Relaxed structures: ZnSiN2

Films of ZnSiN2 with (11-20) faces were cut to different thicknesses. Each has the bulk's composition, and bare surfaces. Indices refer to the conventional cell of the ordered crystal (R3m). The in-plane lattice was held at the bulk's, and all atoms relaxed.

The (11-20) surface of ZnSiN2 (R3m), 9.3 Å film, relaxed in PBE (Quantum ESPRESSO):
24
Lattice="5.5193 -0.0004 0 -1.722 5.0551 0 0 0 20.714" pbc="T T F"
N 3.038 0.062 6.1
Zn 0.935 3.303 6.551
Si 4.364 0.747 6.788
N 4.688 2.414 6.816
Zn 1.907 0.621 7.872
N 2.081 2.564 7.953
Si 3.677 3.105 8.042
N 3.683 4.975 8.078
N 2.913 0.042 9.504
Si 4.503 0.584 9.605
N 4.508 2.47 9.647
Zn 1.056 3.12 9.584
Zn 1.917 0.592 11.13
Si 3.642 3.112 11.109
N 3.647 4.997 11.067
N 2.052 2.57 11.21
N 4.544 2.447 12.636
Si 4.538 0.577 12.672
N 2.942 0.037 12.761
Zn 1.046 3.149 12.842
Si 3.503 3.275 13.926
N 3.827 4.942 13.898
Zn 1.796 0.775 14.163
N 2.177 2.59 14.614
